CdCuCo4O8 (F-43m)

This crystal was derived from CdCo2O4 (Fd-3m) by replacing 50% of the Cd by Mg in an ordered pattern, then replacing Mg by Cu.

How was it computed?
The geometry is from PBE (VASP, 520 eV cutoff) under symmetry constraints. Values from the machine-learned potential CHGNet 0.3.0 follow a separate relaxation.

Computing times, on virtual CPUs of a shared server
Method | k-points | One run
PBE (VASP) | 7×7×7 | 2.4 min on 12 CPUs
CHGNet 0.3.0 | n/a | 1.1 s on 1 CPU
One run is the wall time to compute the 14-atom cell from scratch, at fixed geometry with those k-points, plus any analysis of its bands, orbitals and charges, which differs between methods.

PBE often misses the gap of magnetic compounds like this one. The spins were started parallel, and another order may lie lower.

Where are the atoms?
The crystal is cubic (F-43m). Its primitive cell in POSCAR format:
CdCuCo4O8
1.0
-4.1488 -2.9336 -2.9336
0 -5.8673 0
-4.1488 -2.9336 2.9336
O Co Cu Cd
8 4 1 1
Direct
0.3911 0.3911 0.3911
0.8534 0.8534 0.4396
0.8266 0.3911 0.3911
0.3911 0.8266 0.3911
0.8534 0.8534 0.8534
0.3911 0.3911 0.8266
0.4396 0.8534 0.8534
0.8534 0.4396 0.8534
0.6244 0.1269 0.6244
0.1269 0.6244 0.6244
0.6244 0.6244 0.6244
0.6244 0.6244 0.1269
0.25 0.25 0.25
0 0 0

What is known of its stability?
At 0 K, CHGNet 0.3.0 finds almost no stiffness against one strain.

What does the calculation predict?
Method | Formation energy (eV/atom) | Spin moment per atom (μB) | Volume per atom (Å³)
PBE | −1.004 | 0.07 | 10.20
CHGNet 0.3.0 | n/a | n/a | 10.25

It has no band gap in PBE, and the states at the Fermi level are mainly Co d.